Relaxed structures: Zr5Pb3

One point defect at a time was put into Zr5Pb3: Pb-on-Zr antisite (5-fold site); Pb vacancy; H interstitial. The perfect cell has 32 atoms. Its lattice was held, and the atoms relaxed.

A neutral Pb-on-Zr antisite (5-fold site) in Zr5Pb3 (P63/mcm), 32-atom cell, relaxed in r2SCAN:
{"group": "Amm2", "cell": {"a": 11.74, "b": 14.935, "c": 8.623}, "sites": [["Pb", "2a", 0, 0, 0.3859], ["Pb", "2a", 0, 0, 0.794], ["Pb", "2b", 0.5, 0, 0.3928], ["Pb", "4c", 0.2557, 0, 0.6079], ["Pb", "4d", 0, 0.2031, 0.8007], ["Pb", "4e", 0.5, 0.1962, 0.8022], ["Pb", "8f", 0.2496, 0.1944, 0.1941], ["Zr", "2b", 0.5, 0, 0.7554], ["Zr", "4c", 0.2497, 0, 0.248], ["Zr", "4d", 0, 0.1214, 0.1192], ["Zr", "4e", 0.5, 0.1213, 0.1206], ["Zr", "8f", 0.1265, 0.1656, 0.4991], ["Zr", "8f", 0.2568, 0.1236, 0.8764], ["Zr", "8f", 0.3744, 0.1679, 0.499]]}

A neutral Pb-on-Zr antisite (5-fold site) in Zr5Pb3 (P63/mcm), 32-atom cell, relaxed in PBEsol:
{"group": "Amm2", "cell": {"a": 11.61, "b": 14.798, "c": 8.544}, "sites": [["Pb", "2a", 0, 0, 0.6063], ["Pb", "2b", 0.5, 0, 0.2098], ["Pb", "2b", 0.5, 0, 0.6127], ["Pb", "4c", 0.2443, 0, 0.393], ["Pb", "4d", 0, 0.1965, 0.1978], ["Pb", "4e", 0.5, 0.2039, 0.1997], ["Pb", "8f", 0.2505, 0.1947, 0.8054], ["Zr", "2a", 0, 0, 0.2432], ["Zr", "4c", 0.2501, 0, 0.7523], ["Zr", "4d", 0, 0.1211, 0.8794], ["Zr", "4e", 0.5, 0.12, 0.8821], ["Zr", "8f", 0.1256, 0.1679, 0.5006], ["Zr", "8f", 0.2434, 0.1232, 0.1232], ["Zr", "8f", 0.3734, 0.1657, 0.5006]]}

A neutral Pb vacancy in Zr5Pb3 (P63/mcm), 32-atom cell, relaxed in r2SCAN:
{"group": "Amm2", "cell": {"a": 11.74, "b": 14.935, "c": 8.623}, "sites": [["Pb", "2b", 0.5, 0, 0.389], ["Pb", "4c", 0.2455, 0, 0.6086], ["Pb", "4d", 0, 0.1968, 0.8097], ["Pb", "4e", 0.5, 0.1956, 0.8005], ["Pb", "8f", 0.2458, 0.1971, 0.1917], ["Zr", "2a", 0, 0, 0.8094], ["Zr", "2b", 0.5, 0, 0.7508], ["Zr", "4c", 0.2521, 0, 0.234], ["Zr", "4d", 0, 0.1101, 0.1374], ["Zr", "4e", 0.5, 0.1229, 0.12], ["Zr", "8f", 0.1229, 0.1573, 0.4953], ["Zr", "8f", 0.2542, 0.1219, 0.8769], ["Zr", "8f", 0.3731, 0.1665, 0.4959]]}

A neutral Pb vacancy in Zr5Pb3 (P63/mcm), 32-atom cell, relaxed in PBEsol:
{"group": "Amm2", "cell": {"a": 11.61, "b": 14.798, "c": 8.544}, "sites": [["Pb", "2a", 0, 0, 0.6098], ["Pb", "4c", 0.2534, 0, 0.3915], ["Pb", "4d", 0, 0.1959, 0.1998], ["Pb", "4e", 0.5, 0.1974, 0.1908], ["Pb", "8f", 0.2545, 0.1976, 0.808], ["Zr", "2a", 0, 0, 0.2482], ["Zr", "2b", 0.5, 0, 0.1907], ["Zr", "4c", 0.2476, 0, 0.7659], ["Zr", "4d", 0, 0.1228, 0.88], ["Zr", "4e", 0.5, 0.11, 0.8636], ["Zr", "8f", 0.1272, 0.1666, 0.5041], ["Zr", "8f", 0.2465, 0.1218, 0.1229], ["Zr", "8f", 0.3776, 0.1568, 0.5049]]}

A neutral H interstitial in Zr5Pb3 (P63/mcm), 32-atom cell, relaxed in r2SCAN:
{"group": "P-31m", "cell": {"a": 8.623, "c": 11.74}, "sites": [["H", "1a", 0, 0, 0], ["Pb", "6k", 0, 0.3899, 0.6254], ["Pb", "6k", 0, 0.3912, 0.1257], ["Zr", "2c", "1/3", "2/3", 0], ["Zr", "2d", "1/3", "2/3", 0.5], ["Zr", "4h", "1/3", "2/3", 0.25], ["Zr", "6k", 0, 0.2472, 0.8768], ["Zr", "6k", 0, 0.2481, 0.3757]]}

A neutral H interstitial in Zr5Pb3 (P63/mcm), 32-atom cell, relaxed in PBEsol:
{"group": "P-31m", "cell": {"a": 8.544, "c": 11.61}, "sites": [["H", "1a", 0, 0, 0], ["Pb", "6k", 0, 0.3907, 0.6255], ["Pb", "6k", 0, 0.3922, 0.1258], ["Zr", "2c", "1/3", "2/3", 0], ["Zr", "2d", "1/3", "2/3", 0.5], ["Zr", "4h", "1/3", "2/3", 0.2501], ["Zr", "6k", 0, 0.2454, 0.8776], ["Zr", "6k", 0, 0.2469, 0.3759]]}
